Relaxed structures: MoB

In MoB, every Mo atom was replaced by V or W. Each began in the structure of MoB, and the atoms and the lattice relaxed within its symmetry.

MoB (Cmcm), relaxed in LDA (VASP):
{"group": "Cmcm", "cell": {"a": 3.119, "b": 8.435, "c": 3.054}, "sites": [["B", "4c", 0, 0.4405, 0.25], ["Mo", "4c", 0, 0.1449, 0.25]]}

WB (Cmcm), relaxed in LDA (VASP):
{"group": "Cmcm", "cell": {"a": 3.14, "b": 8.422, "c": 3.072}, "sites": [["B", "4c", 0, 0.4392, 0.25], ["W", "4c", 0, 0.145, 0.25]]}

VB (Cmcm), held on the lattice of MoB, relaxed in PBEsol (our DFT code):
{"group": "Cmcm", "cell": {"a": 3.131, "b": 8.461, "c": 3.069}, "sites": [["B", "4c", 0, 0.4399, 0.25], ["V", "4c", 0, 0.1456, 0.25]]}

VB (Cmcm), held on the lattice of MoB, relaxed in LDA (VASP):
{"group": "Cmcm", "cell": {"a": 3.119, "b": 8.436, "c": 3.054}, "sites": [["B", "4c", 0, 0.4404, 0.25], ["V", "4c", 0, 0.1457, 0.25]]}
